Monoclinic GeOTe from first principles

GeOTe was built from GeSeTe (P21/m) by replacing Se by O.

rev-vdW-DF2: plane-wave DFT (VASP), gave the structure
HSE06: hybrid DFT (VASP), at the rev-vdW-DF2 geometry
r2SCAN+rVV10: meta-GGA DFT (VASP), at the rev-vdW-DF2 geometry

Computing times, on virtual CPUs of a shared Intel Xeon server
Method | k-points | One run
rev-vdW-DF2 (VASP) | 8×11×7 | 2.7 min on 8 CPUs
r2SCAN+rVV10 (VASP) | 8×11×7 | 7.7 min on 6 CPUs
rMS-RPBEl (VASP) | 8×11×7 | 4 min on 6 CPUs
HSE06 (VASP) | 6×10×6 | 50 min on 16 CPUs
One run is the wall time to compute the 6-atom cell from scratch, at fixed geometry with those k-points, plus any analysis of its bands, orbitals and charges, which differs between methods. HSE06 (VASP) takes its exact exchange from every second k-point along each axis.

An atom moved by 0.8 Å as the cell relaxed, so its bonds may not be those that it was built with. The cell's proportions changed by 30% as it relaxed. Optical values are for the mean permittivity over polarisations, from direct transitions, broadened by 0.1 eV or more, and lack excitons, local fields and phonons. They have a k-mesh of their own (14×18×12), which can leave them a few per cent off. Free electrons have Gaussian fillings of 0.2 eV here, and an assumed damping of 0.1 eV. In tests on known metals, the reflectance of orange or red light was typically 5 points off, but up to 30 in coloured ones such as copper and gold. In tests on known crystals, the index and extinction at 193 nm were typically 0.1 off, and at times 0.6. HSE06 tends to make a metal's bands too wide and its moments too large, so a GGA is often nearer to measurement. The density of states is a broadened average over interpolated bands, and can be 20% or more from the value at the Fermi level itself.

data_GeOTe
_symmetry_space_group_name_H-M 'P21/m'
_symmetry_Int_Tables_number 11
_cell_length_a 5.982
_cell_length_b 3.516
_cell_length_c 6.622
_cell_angle_alpha 90
_cell_angle_beta 108.97
_cell_angle_gamma 90
loop_
_atom_site_label
_atom_site_fract_x
_atom_site_fract_y
_atom_site_fract_z
Ge1 0.1988 0.25 0.9825
O1 0.9729 0.25 0.13
Te1 0.4455 0.25 0.6526

Property | Method and value
Formation energy (eV/atom) | rev-vdW-DF2 gives −0.638
Volume per atom (Å³) | rev-vdW-DF2 gives 21.95
Reflectance at 589 nm (%) | rev-vdW-DF2 gives 41.8, r2SCAN+rVV10 gives 35.7
Refractive index at 589 nm | rev-vdW-DF2 gives 2.71, r2SCAN+rVV10 gives 2.54
Extinction coefficient at 193 nm | rev-vdW-DF2 gives 1.98, r2SCAN+rVV10 gives 1.70
Density of states at E_F (states/eV per atom) | rev-vdW-DF2 gives 0.33, HSE06 gives 0.26, r2SCAN+rVV10 gives 0.30

It has no band gap in rev-vdW-DF2. It has none in HSE06 either. LDA in the program GPAW has no result, as its relaxation didn't settle in 14 steps.